Crystal record: Nb4AuC2S (P-6m2)

Nb4AuC2S was derived from V4AuC2S (P-6m2) by replacing V by Nb.

How was it computed?
We optimised the atoms and lattice with plane-wave r2SCAN in our DFT code, keeping the symmetry. For comparison we relaxed it with PBEsol (our DFT code).

Computing times, on virtual CPUs of a shared Intel Xeon server
Method | k-points | One run
r2SCAN (our DFT code) | 14×14×3 | 87 s on 1 CPU
PBEsol (our DFT code) | 14×14×3 | 55 s on 1 CPU
OFR2 (VASP) | 14×14×3 | not given
r2SCAN+D3(BJ) (our DFT code) | 14×14×3 | 43 s on 1 CPU
HSE06 (our DFT code) | 11×11×3 | 75 s on 6 CPUs
PBEsol+DMFT (w2dynamics) | 16×16×4 | not given
One run is the wall time to compute the 8-atom cell from scratch, at fixed geometry with those k-points, plus any analysis of its bands, orbitals and charges, which differs between methods. DMFT's k-points and times are for primitive cells, which can have fewer atoms, and one run covers its bands and all the iterations of its loop.

The formation energy's elemental references include diamond-cubic C and the S8 molecule. The resistivity is only the part that phonons cause in a perfect, ordered crystal, by the Boltzmann equation with harmonic phonons and no thermal expansion. In tests, half of 74 compounds measured 1.1 to 2 times r2SCAN's value, or 1.2 to 2.1 times PBEsol's, in part from their defects. A quarter measured more, carbides often several times as much, and a few about a third less than was computed. Spin-orbit coupling is left out, and can matter with Au: in tests with Ta, W, Re, Ir and Pt, leaving it out put the resistivity 4 to 36% low. The mean over directions is the inverse of the mean conductivity, and is near a polycrystal's value.

Where are the atoms?
data_Nb4AuC2S
_symmetry_space_group_name_H-M 'P-6m2'
_symmetry_Int_Tables_number 187
_cell_length_a 3.268
_cell_length_b 3.268
_cell_length_c 12.44
_cell_angle_alpha 90
_cell_angle_beta 90
_cell_angle_gamma 120
loop_
_atom_site_label
_atom_site_fract_x
_atom_site_fract_y
_atom_site_fract_z
C1 0.3333 0.6667 0.2632
S1 0 0 0.5
Nb1 0.6667 0.3333 0.3583
Nb2 0 0 0.1771
Au1 0.6667 0.3333 0

What does the calculation predict?
Formation energy (eV/atom): r2SCAN gives −0.754, PBEsol gives −0.726
Volume per atom (Å³): r2SCAN gives 14.38, PBEsol gives 13.99
Resistivity from phonons at 300 K (mean over directions), in μΩ cm: r2SCAN gives 46.5, PBEsol gives 37.2
Bulk modulus (GPa): PBEsol gives 217

It has no band gap in r2SCAN, and the states at the Fermi level are mainly Nb d. It has none in HSE06 either. Dynamical mean-field theory (PBEsol+DMFT in w2dynamics; U = 3 eV and J = 0.48 eV on Nb d; a static U of 3 eV on S p) describes the paramagnet at 600 K. Such results depend on U and J, and some true Mott insulators stay metals. The paramagnet is a Fermi liquid. It has a mass enhancement of 1.1 and no large unscreened d moment.

What is known of its stability?
At 0 K, r2SCAN finds no imaginary vibration in a supercell of 400 atoms.